RbTl2CoO3 (Pmmn)

The starting structure is that of KNa2BO3 (Pmmn), with B replaced by Co, K replaced by Rb, and Na replaced by Tl.

VASP relaxed the atoms and the lattice in PBE+U, with PBE PAW potentials (O, Co, Rb_sv, Tl_d), a 520 eV cutoff, Gaussian smearing of 0.05 eV, U = 3.32 eV on Co d and 4×3×3 k-points along the computed cell's own vectors. r2SCAN was run once at that geometry, with no U, from the same starting spins. The spins are collinear and spin–orbit coupling is left out, so no moment has an orbital part. An atom's moment is the part within a sphere round it, so the atoms' moments needn't add up to the cell's. In a test, such moments on V to Ni lay typically 0.2 to 0.4 μB from measured ordered moments. In a test, a search of spin orders like the one below ended with antiparallel spins for three in four known antiferromagnets, and with parallel ones for seven in eight ferromagnets.

Computing times, on virtual CPUs of a shared Intel Xeon server
Method | k-points | Work | Runs | Total CPU time
PBE+U (VASP) | 4×3×3 | 1 cell of 14 atoms, relaxed | 58 | 24 h
r2SCAN (VASP) | 4×3×3 | 1 cell of 14 atoms, fixed geometry | 1 | 28 min
A total includes any relaxation, mostly from another method's geometry, and further runs for band edges, spin states, other properties or references, whose cells and meshes can differ.

A machine-learned potential finds that the relaxed structure, once disturbed, distorts and gains about 8 meV per atom or more. The atoms moved far, or the cell changed much in shape, as it relaxed. So its bonds may not be those of the starting structure. The PBE+U formation energy is against the pure elements, each relaxed by the same method but with no U on Co. It includes the fitted corrections of Wang et al. (2021) that the Materials Project uses: −0.687 eV for each O and −1.638 eV for each Co. In a test on known compounds, such values lay typically 0.05 eV per atom from measured enthalpies, and over 0.18 in one case of ten. It doesn't show whether the crystal is stable against other compounds.

The crystal is orthorhombic (Pmmn). Its 14-atom cell in JSON:
{"lattice_angstrom": [[6.2064, 0.0, 0.0], [0.0, 7.089, 0.0], [0.0, 0.0, 7.83]], "species": ["O", "O", "O", "O", "O", "O", "Co", "Co", "Rb", "Rb", "Tl", "Tl", "Tl", "Tl"], "fractional": [[0.2469, 0.0, 0.7984], [0.2531, 0.5, 0.2016], [0.5, 0.0, 0.1282], [0.0, 0.5, 0.8718], [0.7469, 0.5, 0.2016], [0.7531, 0.0, 0.7984], [0.5, 0.0, 0.8997], [0.0, 0.5, 0.1003], [0.5, 0.5, 0.8907], [0.0, 0.0, 0.1093], [0.5, 0.7365, 0.3437], [0.5, 0.2635, 0.3437], [0.0, 0.7635, 0.6563], [0.0, 0.2365, 0.6563]]}

Spin moments in μB, in the same order of atoms:
PBE+U: 0.27 −0.27 0.24 −0.24 −0.27 0.27 2.84 −2.84 0.00 0.00 −0.01 −0.01 0.01 0.01
r2SCAN: 0.31 −0.31 0.28 −0.28 −0.31 0.31 2.78 −2.78 0.00 0.00 −0.01 −0.01 0.01 0.01

Property | Method and value
Net spin moment of the 14-atom cell | PBE+U gives 0.00 μB, r2SCAN gives 0.00 μB
Formation energy | PBE+U gives −1.145 eV/atom
Volume | PBE+U gives 24.61 Å³ per atom

In PBE+U the state given has antiparallel spins that cancel, and a gap at the computed k-points. Its spins started with sizes of 4 μB on Co. The crystal was first relaxed from a start with parallel spins, and two other patterns of signs were then tried at that geometry. The lower lay 24 meV per atom of Co below the first state, so it was relaxed in its turn and is the one given. The first had parallel spins, with a net moment of 8.00 μB for this cell. An order that wasn't tried may lie lower. The same was done from low starting moments on Co, which ended 50 meV per atom higher, with up to 1.9 μB on Co. The relaxation kept the symmetry of the atoms and their starting spins. Any distortions of under 0.02 Å were then averaged out.